WRu5 (P-62m)

The starting structure is a calculated one from the Alexandria database (agm003204158).

Method
We optimised the atoms and lattice with plane-wave r2SCAN in our DFT code, keeping the symmetry. For comparison we relaxed it with the hybrid HSE06 (our DFT code).

Computing times, on virtual CPUs of a shared AMD EPYC server
Method | k-points | One run
r2SCAN (our DFT code) | 9×9×8 | 55 s on 1 CPU
TM (VASP) | 9×9×8 | not given
r2SCAN+SOC (our DFT code) | 9×9×8 | 2.2 min on 1 CPU
HISS (our DFT code) | 7×7×7 | 61 s on 4 CPUs
HSE06 (our DFT code) | 7×7×7 | 55 s on 4 CPUs
PBEsol+DMFT (w2dynamics) | 14×14×14 | not given
One run is the wall time to compute the 6-atom cell from scratch, at fixed geometry with those k-points, plus any analysis of its bands, orbitals and charges, which differs between methods. DMFT's k-points and times are for primitive cells, which can have fewer atoms, and one run covers its bands and all the iterations of its loop.

The plasma energy is the unscreened one, from the bands' slopes on the Fermi surface, which was sampled on a fine grid of its own, and not on the k-mesh. It is not the plasmon's energy, which is shifted by transitions between bands. Among metals that have been measured, Drude fits to optical data mostly come within 10% of such values for simple and noble metals. They are up to about 40% lower for transition metals and their compounds, and lower still for strongly correlated ones. The mean over directions is a root mean square. Spin-orbit coupling can matter with W: in tests on metals with 5d elements, it lowered the plasma energy by 5% typically and 17% at most. The resistivity is only the part that phonons cause in a perfect, ordered crystal, by the Boltzmann equation with harmonic phonons and no thermal expansion. In tests, half of 74 compounds measured 1.1 to 2 times r2SCAN's value, or 1.2 to 2.1 times PBEsol's, in part from their defects. A quarter measured more, carbides often several times as much, and a few about a third less than was computed. Spin-orbit coupling is left out, and can matter with W: in tests with Ta, W, Re, Ir and Pt, leaving it out put the resistivity 4 to 36% low. The mean over directions is the inverse of the mean conductivity, and is near a polycrystal's value. HSE06 tends to make a metal's bands too wide and its moments too large, so a GGA is often nearer to measurement.

Properties
Method | Formation energy (eV/atom) | Volume per atom (Å³) | Resistivity from phonons at 300 K (mean over directions), in μΩ cm | Drude plasma energy (mean over directions), in eV
r2SCAN | −0.032 | 13.87 | 16.2 | 5.51
HSE06 | −0.049 | 13.62 | n/a | n/a

It has no band gap in r2SCAN, and the states at the Fermi level are mainly Ru d. It has none in HISS or HSE06 either. Dynamical mean-field theory (PBEsol+DMFT in w2dynamics; U = 4.7 eV and J = 0.62 eV on Ru d) describes the paramagnet at 600 K. Such results depend on U and J. The paramagnet is a Fermi liquid. It has a mass enhancement of 1.2 and no large unscreened d moment.

Stability
At 0 K, r2SCAN finds no imaginary vibration in a supercell of 162 atoms.

Structure
Hexagonal, P-62m (No. 189), with a = 4.730 Å, c = 4.295 Å
Ru 2c (1/3, 2/3, 0), 3g (0, 0.6606, 1/2)
W 1a (0, 0, 0)